Relaxed structures: InAlAsSb

Films of InAlAsSb with (11-20) faces were cut to different thicknesses. Each has the bulk's composition, and bare surfaces. Indices refer to the conventional cell of the ordered crystal (P3m1). The in-plane lattice was held at the bulk's, and all atoms relaxed.

InAlAsSb (P3m1), relaxed in HSE06:
{"group": "P3m1", "cell": {"a": 4.319, "c": 14.244}, "sites": [["Al", "1b", "1/3", "2/3", 0.4944], ["Al", "1b", "1/3", "2/3", 0.9929], ["As", "1b", "1/3", "2/3", 0.6678], ["As", "1c", "2/3", "1/3", 0.4455], ["In", "1c", "2/3", "1/3", 0.2597], ["In", "1c", "2/3", "1/3", 0.7307], ["Sb", "1b", "1/3", "2/3", 0.1795], ["Sb", "1c", "2/3", "1/3", 0.9295]]}

The (11-20) surface of InAlAsSb (P3m1), 4.3 Å film, relaxed in HSE06:
16
Lattice="14.2427 0 0 0 7.4815 0 0 0 15.154" pbc="T T F"
Sb 11.832 1.202 5.997
Sb 1.07 6.247 6.206
As 4.831 1.133 6.288
As 8.087 6.376 6.538
Al 14.18 0.935 7.179
In 3.658 6.498 7.243
Al 7.033 0.947 7.26
In 10.553 6.589 7.329
In 10.553 2.848 7.825
In 3.658 2.757 7.911
Al 7.033 4.688 7.894
Al 14.18 4.676 7.975
As 8.087 2.635 8.616
Sb 1.07 2.506 8.948
As 4.831 4.873 8.866
Sb 11.832 4.943 9.157

The (11-20) surface of InAlAsSb (P3m1), 4.3 Å film, relaxed in PBEsol:
16
Lattice="14.2127 0 0 0 7.4597 0 0 0 15.154" pbc="T T F"
Sb 11.81 1.174 6.001
Sb 1.076 6.256 6.19
As 4.822 1.116 6.276
As 8.071 6.368 6.511
Al 14.147 0.943 7.21
Al 7.018 0.952 7.276
In 3.648 6.472 7.261
In 10.523 6.557 7.347
In 10.523 2.827 7.807
In 3.648 2.742 7.893
Al 7.018 4.682 7.878
Al 14.147 4.672 7.944
As 8.071 2.638 8.643
As 4.822 4.846 8.878
Sb 1.076 2.526 8.964
Sb 11.81 4.904 9.153

The (11-20) surface of InAlAsSb (P3m1), 4.3 Å film, relaxed in r2SCAN:
16
Lattice="14.2637 0 0 0 7.4823 0 0 0 15.154" pbc="T T F"
Sb 11.85 1.203 5.993
Sb 1.07 6.244 6.207
As 4.841 1.128 6.295
As 8.099 6.381 6.554
Al 14.201 0.936 7.174
In 3.661 6.494 7.243
Al 7.043 0.949 7.26
In 10.569 6.593 7.334
In 10.569 2.852 7.82
In 3.661 2.753 7.911
Al 7.043 4.69 7.894
Al 14.201 4.677 7.98
As 8.099 2.64 8.6
Sb 1.07 2.503 8.947
As 4.841 4.87 8.859
Sb 11.85 4.944 9.161

The (11-20) surface of InAlAsSb (P3m1), 6.5 Å film, relaxed in HSE06:
24
Lattice="14.2427 0 0 0 7.4815 0 0 0 17.3081" pbc="T T F"
Sb 11.711 1.478 6.066
Sb 0.999 6.02 6.22
As 4.799 1.406 6.306
As 7.92 6.163 6.486
In 10.459 6.606 6.811
Al 14.135 0.827 6.902
In 3.66 6.615 6.874
Al 7.02 0.864 7.077
In 10.769 2.305 8.654
In 3.998 2.408 8.654
Sb 1.079 2.474 8.654
As 8.046 2.521 8.654
As 4.796 4.981 8.654
Sb 11.803 4.954 8.654
Al 0.279 5.087 8.654
Al 7.31 5.089 8.654
Al 7.02 0.864 10.231
Al 14.135 0.827 10.406
In 3.66 6.615 10.434
In 10.459 6.606 10.497
As 7.92 6.163 10.822
As 4.799 1.406 11.002
Sb 0.999 6.02 11.088
Sb 11.711 1.478 11.242

The (11-20) surface of InAlAsSb (P3m1), 6.5 Å film, relaxed in PBEsol:
24
Lattice="14.2127 0 0 0 7.4597 0 0 0 17.3081" pbc="T T F"
Sb 11.686 1.474 6.076
Sb 0.999 6.003 6.213
As 4.783 1.408 6.3
As 7.901 6.143 6.474
In 10.434 6.59 6.845
Al 14.101 0.816 6.941
In 3.647 6.604 6.901
Al 6.999 0.856 7.1
In 10.732 2.262 8.654
In 3.999 2.383 8.654
Sb 1.093 2.488 8.654
As 8.029 2.532 8.654
Sb 11.786 4.911 8.654
As 4.796 4.957 8.654
Al 0.287 5.103 8.654
Al 7.309 5.095 8.654
Al 6.999 0.856 10.208
Al 14.101 0.816 10.367
In 3.647 6.604 10.407
In 10.434 6.59 10.463
As 7.901 6.143 10.834
As 4.783 1.408 11.008
Sb 0.999 6.003 11.095
Sb 11.686 1.474 11.232

The (11-20) surface of InAlAsSb (P3m1), 6.5 Å film, relaxed in r2SCAN:
24
Lattice="14.2637 0 0 0 7.4823 0 0 0 17.3081" pbc="T T F"
Sb 11.729 1.478 6.062
Sb 1.001 6.024 6.216
As 4.81 1.403 6.308
As 7.93 6.17 6.49
In 10.473 6.603 6.81
Al 14.158 0.833 6.895
In 3.666 6.614 6.876
Al 7.031 0.867 7.076
In 10.778 2.297 8.654
In 4.003 2.407 8.654
Sb 1.083 2.476 8.654
As 8.056 2.523 8.654
Sb 11.82 4.947 8.654
As 4.807 4.977 8.654
Al 0.275 5.089 8.654
Al 7.318 5.088 8.654
Al 7.031 0.867 10.232
Al 14.158 0.833 10.413
In 3.666 6.614 10.432
In 10.473 6.603 10.498
As 7.93 6.17 10.818
As 4.81 1.403 11
Sb 1.001 6.024 11.092
Sb 11.729 1.478 11.246

The (11-20) surface of InAlAsSb (P3m1), 8.6 Å film, relaxed in HSE06:
32
Lattice="14.2427 0 0 0 7.4815 0 0 0 19.4621" pbc="T T F"
Sb 11.71 1.414 5.917
Sb 1.008 6.07 6.202
As 4.783 1.347 6.309
As 7.907 6.211 6.594
Al 14.083 0.822 6.944
In 10.436 6.66 6.931
In 3.629 6.614 7.032
Al 6.95 0.865 7.239
In 10.707 2.391 8.394
In 3.902 2.455 8.532
Al 0.205 5.032 8.533
Sb 1.034 2.476 8.656
As 8.032 2.531 8.698
As 4.797 4.962 8.714
Al 7.302 5.03 8.668
Sb 11.761 4.971 8.694
As 4.797 1.221 10.748
Sb 11.761 1.231 10.768
Al 7.302 1.289 10.794
Sb 1.034 6.217 10.806
As 8.032 6.272 10.764
Al 0.205 1.292 10.929
In 3.902 6.195 10.93
In 10.707 6.131 11.068
Al 6.95 4.606 12.223
In 3.629 2.873 12.43
In 10.436 2.919 12.531
Al 14.083 4.563 12.518
As 7.907 2.471 12.868
As 4.783 5.088 13.153
Sb 1.008 2.329 13.26
Sb 11.71 5.155 13.545

The (11-20) surface of InAlAsSb (P3m1), 8.6 Å film, relaxed in PBEsol:
32
Lattice="14.2127 0 0 0 7.4597 0 0 0 19.4621" pbc="T T F"
Sb 11.688 1.402 5.917
Sb 1.011 6.053 6.201
As 4.763 1.344 6.315
As 7.889 6.197 6.597
Al 14.041 0.805 6.984
In 10.41 6.655 6.982
In 3.612 6.603 7.075
Al 6.92 0.857 7.277
In 10.683 2.364 8.388
In 3.893 2.436 8.545
Al 0.209 5.037 8.536
Sb 1.037 2.483 8.659
As 8.021 2.539 8.697
As 4.799 4.935 8.719
Sb 11.74 4.94 8.711
Al 7.302 5.028 8.68
As 4.799 1.205 10.743
Sb 11.74 1.21 10.751
Al 7.302 1.298 10.782
Sb 1.037 6.213 10.803
As 8.021 6.269 10.765
Al 0.209 1.307 10.926
In 3.893 6.166 10.917
In 10.683 6.094 11.074
Al 6.92 4.586 12.185
In 3.612 2.873 12.387
In 10.41 2.925 12.48
Al 14.041 4.535 12.478
As 7.889 2.467 12.865
As 4.763 5.074 13.148
Sb 1.011 2.323 13.261
Sb 11.688 5.132 13.545

The (11-20) surface of InAlAsSb (P3m1), 8.6 Å film, relaxed in r2SCAN:
32
Lattice="14.2637 0 0 0 7.4823 0 0 0 19.4621" pbc="T T F"
Sb 11.728 1.417 5.91
Sb 1.009 6.07 6.201
As 4.793 1.347 6.312
As 7.921 6.218 6.605
Al 14.107 0.828 6.929
In 10.452 6.662 6.93
In 3.634 6.614 7.033
Al 6.963 0.871 7.23
In 10.716 2.383 8.394
In 3.908 2.453 8.535
Al 0.203 5.033 8.536
Sb 1.036 2.476 8.648
As 8.04 2.531 8.692
As 4.808 4.96 8.711
Al 7.31 5.03 8.671
Sb 11.778 4.966 8.691
As 4.808 1.219 10.751
Sb 11.778 1.225 10.771
Al 7.31 1.289 10.791
Sb 1.036 6.217 10.814
As 8.04 6.272 10.77
Al 0.203 1.292 10.926
In 3.908 6.195 10.927
In 10.716 6.124 11.068
Al 6.963 4.612 12.232
In 3.634 2.873 12.429
In 10.452 2.921 12.532
Al 14.107 4.569 12.533
As 7.921 2.477 12.857
As 4.793 5.088 13.15
Sb 1.009 2.329 13.261
Sb 11.728 5.158 13.552

The (11-20) surface of InAlAsSb (P3m1), 10.8 Å film, relaxed in HSE06:
40
Lattice="14.2427 0 0 0 7.4815 0 0 0 21.6161" pbc="T T F"
Sb 11.68 1.456 5.933
Sb 0.999 6.067 6.199
As 4.778 1.381 6.351
As 7.868 6.208 6.64
In 10.404 6.67 6.837
Al 14.062 0.821 6.914
In 3.617 6.636 6.999
Al 6.928 0.865 7.289
In 10.68 2.383 8.44
Al 0.204 5.034 8.537
Sb 11.764 4.955 8.528
In 3.891 2.447 8.599
Sb 1.026 2.481 8.609
As 4.782 4.952 8.659
Al 7.273 5.028 8.725
As 8.014 2.536 8.756
Al 0.148 1.236 10.808
As 4.799 1.246 10.808
Al 7.303 1.248 10.808
Sb 11.714 1.256 10.808
Sb 1.037 6.198 10.808
In 3.891 6.218 10.808
As 7.994 6.236 10.808
In 10.662 6.154 10.808
As 8.014 2.536 12.86
Al 7.273 5.028 12.891
In 3.891 2.447 13.017
Sb 1.026 2.481 13.007
As 4.782 4.952 12.957
Al 0.204 5.034 13.079
Sb 11.764 4.955 13.088
In 10.68 2.383 13.176
Al 6.928 0.865 14.328
In 3.617 6.636 14.617
Al 14.062 0.821 14.702
In 10.404 6.67 14.779
As 7.868 6.208 14.976
As 4.778 1.381 15.265
Sb 0.999 6.067 15.417
Sb 11.68 1.456 15.683

The (11-20) surface of InAlAsSb (P3m1), 10.8 Å film, relaxed in PBEsol:
40
Lattice="14.2127 0 0 0 7.4597 0 0 0 21.6161" pbc="T T F"
Sb 11.655 1.455 5.948
Sb 0.999 6.047 6.204
As 4.758 1.381 6.36
As 7.845 6.191 6.643
In 10.375 6.666 6.884
Al 14.018 0.801 6.961
In 3.597 6.628 7.046
Al 6.895 0.853 7.332
In 10.652 2.356 8.45
Sb 11.743 4.925 8.534
Al 0.209 5.035 8.545
In 3.882 2.429 8.614
Sb 1.029 2.485 8.613
As 4.78 4.927 8.663
Al 7.269 5.023 8.734
As 8 2.541 8.762
Al 0.156 1.242 10.808
As 4.801 1.236 10.808
Sb 11.695 1.242 10.808
Al 7.304 1.251 10.808
In 10.642 6.123 10.808
Sb 1.049 6.189 10.808
In 3.895 6.193 10.808
As 7.983 6.228 10.808
As 8 2.541 12.854
Al 7.269 5.023 12.882
In 3.882 2.429 13.002
Sb 1.029 2.485 13.003
As 4.78 4.927 12.953
Sb 11.743 4.925 13.082
Al 0.209 5.035 13.071
In 10.652 2.356 13.166
Al 6.895 0.853 14.284
In 3.597 6.628 14.57
Al 14.018 0.801 14.655
In 10.375 6.666 14.732
As 7.845 6.191 14.973
As 4.758 1.381 15.256
Sb 0.999 6.047 15.412
Sb 11.655 1.455 15.668

The (11-20) surface of InAlAsSb (P3m1), 10.8 Å film, relaxed in r2SCAN:
40
Lattice="14.2637 0 0 0 7.4823 0 0 0 21.6161" pbc="T T F"
Sb 11.698 1.457 5.926
Sb 1.002 6.069 6.193
As 4.788 1.38 6.354
As 7.881 6.216 6.648
In 10.42 6.67 6.836
Al 14.086 0.827 6.901
In 3.622 6.636 7.002
Al 6.941 0.87 7.282
In 10.69 2.376 8.437
Sb 11.782 4.95 8.525
Al 0.202 5.035 8.534
In 3.896 2.447 8.601
Sb 1.028 2.482 8.603
As 4.794 4.95 8.659
Al 7.282 5.028 8.726
As 8.022 2.537 8.754
Al 0.147 1.237 10.808
As 4.809 1.245 10.808
Al 7.311 1.249 10.808
Sb 11.731 1.253 10.808
In 10.672 6.149 10.808
Sb 1.039 6.198 10.808
In 3.896 6.217 10.808
As 8.002 6.236 10.808
As 8.022 2.537 12.862
Al 7.282 5.028 12.89
In 3.896 2.447 13.015
Sb 1.028 2.482 13.013
As 4.794 4.95 12.957
Sb 11.782 4.95 13.091
Al 0.202 5.035 13.082
In 10.69 2.376 13.179
Al 6.941 0.87 14.334
In 3.622 6.636 14.614
Al 14.086 0.827 14.715
In 10.42 6.67 14.78
As 7.881 6.216 14.968
As 4.788 1.38 15.262
Sb 1.002 6.069 15.423
Sb 11.698 1.457 15.69
